Relaxed structures: TaPt12Al3

One point defect at a time was put into TaPt12Al3: Ta-on-Al antisite (site 1 of 2); Pt-on-Al antisite (site 2 of 2). The perfect cell has 32 atoms. Its lattice was held, and the atoms relaxed.

TaPt12Al3 (P4/mmm), relaxed in r2SCAN:
{"group": "P4/mmm", "cell": {"a": 3.918, "c": 15.602}, "sites": [["Al", "1b", 0, 0, 0.5], ["Al", "2g", 0, 0, 0.2592], ["Pt", "1c", 0.5, 0.5, 0], ["Pt", "1d", 0.5, 0.5, 0.5], ["Pt", "2h", 0.5, 0.5, 0.2506], ["Pt", "4i", 0, 0.5, 0.1252], ["Pt", "4i", 0, 0.5, 0.3763], ["Ta", "1a", 0, 0, 0]]}

TaPt12Al3 (P4/mmm), relaxed in PBEsol:
{"group": "P4/mmm", "cell": {"a": 3.901, "c": 15.541}, "sites": [["Al", "1b", 0, 0, 0.5], ["Al", "2g", 0, 0, 0.2585], ["Pt", "1c", 0.5, 0.5, 0], ["Pt", "1d", 0.5, 0.5, 0.5], ["Pt", "2h", 0.5, 0.5, 0.2506], ["Pt", "4i", 0, 0.5, 0.1252], ["Pt", "4i", 0, 0.5, 0.3763], ["Ta", "1a", 0, 0, 0]]}

A neutral Ta-on-Al antisite (site 1 of 2) in TaPt12Al3 (P4/mmm), 32-atom cell, relaxed in r2SCAN:
{"group": "I4/mmm", "cell": {"a": 5.541, "c": 31.205}, "sites": [["Al", "2b", 0, 0, 0.5], ["Al", "4e", 0, 0, 0.1213], ["Al", "4e", 0, 0, 0.3761], ["Pt", "4c", 0, 0.5, 0], ["Pt", "4d", 0, 0.5, 0.25], ["Pt", "8g", 0, 0.5, 0.1249], ["Pt", "16m", 0.2494, 0.2494, 0.1876], ["Pt", "16m", 0.2497, 0.2497, 0.0621], ["Ta", "2a", 0, 0, 0], ["Ta", "4e", 0, 0, 0.2504]]}

A neutral Ta-on-Al antisite (site 1 of 2) in TaPt12Al3 (P4/mmm), 32-atom cell, relaxed in PBEsol:
{"group": "I4/mmm", "cell": {"a": 5.517, "c": 31.082}, "sites": [["Al", "2b", 0, 0, 0.5], ["Al", "4e", 0, 0, 0.1217], ["Al", "4e", 0, 0, 0.3761], ["Pt", "4c", 0, 0.5, 0], ["Pt", "4d", 0, 0.5, 0.25], ["Pt", "8g", 0, 0.5, 0.1249], ["Pt", "16m", 0.2495, 0.2495, 0.1876], ["Pt", "16m", 0.2496, 0.2496, 0.0621], ["Ta", "2a", 0, 0, 0], ["Ta", "4e", 0, 0, 0.2503]]}

A neutral Pt-on-Al antisite (site 2 of 2) in TaPt12Al3 (P4/mmm), 32-atom cell, relaxed in r2SCAN:
{"group": "I4mm", "cell": {"a": 5.541, "c": 31.205}, "sites": [["Al", "2a", 0, 0, 0.2505], ["Al", "2a", 0, 0, 0.3713], ["Al", "2a", 0, 0, 0.6299], ["Al", "2a", 0, 0, 0.7489], ["Al", "2a", 0, 0, 0.8708], ["Pt", "2a", 0, 0, 0.1262], ["Pt", "4b", 0, 0.5, 0.1258], ["Pt", "4b", 0, 0.5, 0.2512], ["Pt", "4b", 0, 0.5, 0.3746], ["Pt", "4b", 0, 0.5, 0.4991], ["Pt", "8c", 0.2482, 0.2482, 0.5613], ["Pt", "8c", 0.2488, 0.2488, 0.6898], ["Pt", "8c", 0.2495, 0.2495, 0.9368], ["Pt", "8c", 0.2499, 0.2499, 0.3123], ["Ta", "2a", 0, 0, 0.5004], ["Ta", "2a", 0, 0, 0.9999]]}

A neutral Pt-on-Al antisite (site 2 of 2) in TaPt12Al3 (P4/mmm), 32-atom cell, relaxed in PBEsol:
{"group": "I4mm", "cell": {"a": 5.517, "c": 31.082}, "sites": [["Al", "2a", 0, 0, 0.2504], ["Al", "2a", 0, 0, 0.3716], ["Al", "2a", 0, 0, 0.6294], ["Al", "2a", 0, 0, 0.7491], ["Al", "2a", 0, 0, 0.8711], ["Pt", "2a", 0, 0, 0.1262], ["Pt", "4b", 0, 0.5, 0.1258], ["Pt", "4b", 0, 0.5, 0.251], ["Pt", "4b", 0, 0.5, 0.3746], ["Pt", "4b", 0, 0.5, 0.4993], ["Pt", "8c", 0.2485, 0.2485, 0.5614], ["Pt", "8c", 0.249, 0.249, 0.6896], ["Pt", "8c", 0.2495, 0.2495, 0.9369], ["Pt", "8c", 0.2499, 0.2499, 0.3123], ["Ta", "2a", 0, 0, 0.5004], ["Ta", "2a", 0, 0, 0.9999]]}
